Ni2V2Si3Ge (P4mm)

This crystal was derived from Co2Mo2Si3Ge (P4mm; itself made from CoSi by substitution) by replacing Co by Ni, then replacing Mo by V.

Structure relaxed by r2SCAN in our DFT code. Relaxed separately: the hybrid HSE06 (our DFT code) and PBEsol (our DFT code).

Computing times, on virtual CPUs of a shared AMD EPYC server
Method | k-points | One run
r2SCAN (our DFT code) | 12×12×3 | 66 s on 1 CPU
r2SCAN (VASP) | 12×12×3 | not given
PBEsol (our DFT code) | 12×12×3 | 40 s on 1 CPU
r2SCAN (our DFT code, second run) | 12×12×3 | 1.7 min on 2 CPUs
HSE06 (our DFT code) | 10×10×3 | 58 s on 4 CPUs
RPA@r2SCAN (VASP) | n/a | not given
One run is the wall time to compute the 8-atom cell from scratch, at fixed geometry with those k-points, plus any analysis of its bands, orbitals and charges, which differs between methods. The RPA's time for a cell covers about twenty starts of its program, on the primitive cell and several k-meshes, which count as one run.

The cell's proportions changed by 44% as it relaxed. A machine-learned potential finds that this structure, once disturbed, distorts and gains at least 100 meV per atom. The properties listed below are for a state with no moment on Ni. HSE06 tends to make a metal's bands too wide and its moments too large, so a GGA is often nearer to measurement. The density of states is a broadened average over interpolated bands, and can be 20% or more from the value at the Fermi level itself.

Method | Formation energy (eV/atom) | Volume per atom (Å³) | Density of states at E_F (states/eV per atom)
r2SCAN | −0.189 | 12.16 | 0.63
HSE06 | −0.245 | 12.10 | 0.48
PBEsol | −0.292 | 12.10 | 0.68

It has no band gap in r2SCAN. It has none in HSE06 either. The machine-learned potential MACE-MPA-0 has no result, as it relaxes the crystal to another structure.

At 0 K, HSE06 finds a vibration that is very soft or unstable. The RPA's numerical error is about 5 meV per atom in a crystal with a clear gap and 15 in one without, or at times three times that, so it doesn't resolve smaller differences. Its formation energies count from magnetic elements whose own energies can be 0.1 to 0.2 eV per atom off. In RPA@r2SCAN (VASP), at the r2SCAN geometry, this crystal's formation energy from the elements is −0.126 eV/atom.

data_Ni2V2Si3Ge
_symmetry_space_group_name_H-M 'P4mm'
_symmetry_Int_Tables_number 99
_cell_length_a 2.624
_cell_length_b 2.624
_cell_length_c 14.133
_cell_angle_alpha 90
_cell_angle_beta 90
_cell_angle_gamma 90
loop_
_atom_site_label
_atom_site_fract_x
_atom_site_fract_y
_atom_site_fract_z
Si1 0.5 0.5 0.8694
Si2 0.5 0.5 0.6083
Si3 0.5 0.5 0.3802
Ni1 0 0 0.4943
Ni2 0 0 0.2723
Ge1 0.5 0.5 0.1385
V1 0 0 0.9977
V2 0 0 0.7391